Relaxed structures: Li2MnN2

In Li2MnN2, one N atom in 18 was replaced by C or O. All runs used one cell of 45 atoms, in which the atoms and the lattice relaxed.

Li2MnN2 (P-3m1), spin-polarized, relaxed in PBEsol (Quantum ESPRESSO):
{"group": "P-3m1", "cell": {"a": 2.984, "c": 5.328}, "sites": [["Li", "2d", "1/3", "2/3", 0.3559], ["Mn", "1a", 0, 0, 0], ["N", "2d", "1/3", "2/3", 0.8003]]}

Li2MnN2 (P-3m1), spin-polarized, relaxed in r2SCAN+rVV10 (our DFT code):
{"group": "P-3m1", "cell": {"a": 2.995, "c": 5.27}, "sites": [["Li", "2d", "1/3", "2/3", 0.3615], ["Mn", "1a", 0, 0, 0], ["N", "2d", "1/3", "2/3", 0.7958]]}

C substituting for N in Li2MnN2 (P-3m1), 1 in 18, spin-polarized, relaxed in PBEsol (Quantum ESPRESSO):
{"group": "R3m", "cell": {"a": 8.966, "c": 16.005}, "sites": [["C", "3a", 0, 0, 0.4924], ["Li", "3a", 0, 0, 0.0115], ["Li", "3a", 0, 0, 0.3395], ["Li", "3a", 0, 0, 0.6713], ["Li", "9b", 0.2182, 0.4363, 0.101], ["Li", "9b", 0.221, 0.1105, 0.7701], ["Li", "9b", 0.2218, 0.4436, 0.7715], ["Li", "18c", 0.0014, 0.3364, 0.3397], ["Mn", "9b", 0.1099, 0.2197, 0.8909], ["Mn", "9b", 0.1102, 0.2204, 0.5521], ["Mn", "9b", 0.1104, 0.5552, 0.8895], ["N", "3a", 0, 0, 0.1567], ["N", "3a", 0, 0, 0.8236], ["N", "9b", 0.2176, 0.1088, 0.9571], ["N", "9b", 0.2217, 0.4433, 0.9559], ["N", "9b", 0.2219, 0.4438, 0.2883], ["N", "18c", 0.0005, 0.3338, 0.4896]]}

C substituting for N in Li2MnN2 (P-3m1), 1 in 18, spin-polarized, relaxed in r2SCAN+rVV10 (our DFT code):
{"group": "R3m", "cell": {"a": 9.022, "c": 15.786}, "sites": [["C", "3a", 0, 0, 0.4938], ["Li", "3a", 0, 0, 0.013], ["Li", "3a", 0, 0, 0.3403], ["Li", "3a", 0, 0, 0.6716], ["Li", "9b", 0.2178, 0.4357, 0.1], ["Li", "9b", 0.2198, 0.1099, 0.7677], ["Li", "9b", 0.222, 0.444, 0.7693], ["Li", "18c", 0.0014, 0.3364, 0.3418], ["Mn", "9b", 0.1098, 0.5549, 0.2188], ["Mn", "9b", 0.1099, 0.2198, 0.8906], ["Mn", "9b", 0.1107, 0.5554, 0.8897], ["N", "3a", 0, 0, 0.155], ["N", "3a", 0, 0, 0.8222], ["N", "9b", 0.2181, 0.109, 0.9588], ["N", "9b", 0.2215, 0.443, 0.2896], ["N", "9b", 0.2219, 0.4439, 0.9579], ["N", "18c", 0.0003, 0.3323, 0.8211]]}

O substituting for N in Li2MnN2 (P-3m1), 1 in 18, spin-polarized, relaxed in PBEsol (Quantum ESPRESSO):
{"group": "R3m", "cell": {"a": 8.944, "c": 15.966}, "sites": [["Li", "3a", 0, 0, 0.0071], ["Li", "3a", 0, 0, 0.3397], ["Li", "3a", 0, 0, 0.6741], ["Li", "9b", 0.2204, 0.1102, 0.4365], ["Li", "9b", 0.2212, 0.1106, 0.1045], ["Li", "9b", 0.2218, 0.4435, 0.4373], ["Li", "18c", 0.0007, 0.3318, 0.0084], ["Mn", "9b", 0.1037, 0.5519, 0.8908], ["Mn", "9b", 0.1106, 0.5553, 0.2218], ["Mn", "9b", 0.1111, 0.2222, 0.8889], ["N", "3a", 0, 0, 0.4889], ["N", "3a", 0, 0, 0.8214], ["N", "9b", 0.221, 0.442, 0.2889], ["N", "9b", 0.2218, 0.1109, 0.9559], ["N", "9b", 0.2219, 0.111, 0.2883], ["N", "18c", 0.0013, 0.3338, 0.1554], ["O", "3a", 0, 0, 0.1475]]}

O substituting for N in Li2MnN2 (P-3m1), 1 in 18, spin-polarized, relaxed in r2SCAN+rVV10 (our DFT code):
{"group": "R3m", "cell": {"a": 8.976, "c": 15.79}, "sites": [["Li", "3a", 0, 0, 0.0087], ["Li", "3a", 0, 0, 0.3413], ["Li", "3a", 0, 0, 0.676], ["Li", "9b", 0.2203, 0.1102, 0.4344], ["Li", "9b", 0.2206, 0.1103, 0.1028], ["Li", "9b", 0.2217, 0.4434, 0.4355], ["Li", "18c", 0.0005, 0.3317, 0.0102], ["Mn", "9b", 0.1035, 0.5518, 0.8907], ["Mn", "9b", 0.1105, 0.5553, 0.2217], ["Mn", "9b", 0.111, 0.5555, 0.5555], ["N", "3a", 0, 0, 0.4874], ["N", "3a", 0, 0, 0.8199], ["N", "9b", 0.2212, 0.4423, 0.2905], ["N", "9b", 0.2218, 0.1109, 0.9573], ["N", "9b", 0.2221, 0.111, 0.2899], ["N", "18c", 0.0013, 0.3336, 0.1539], ["O", "3a", 0, 0, 0.1466]]}
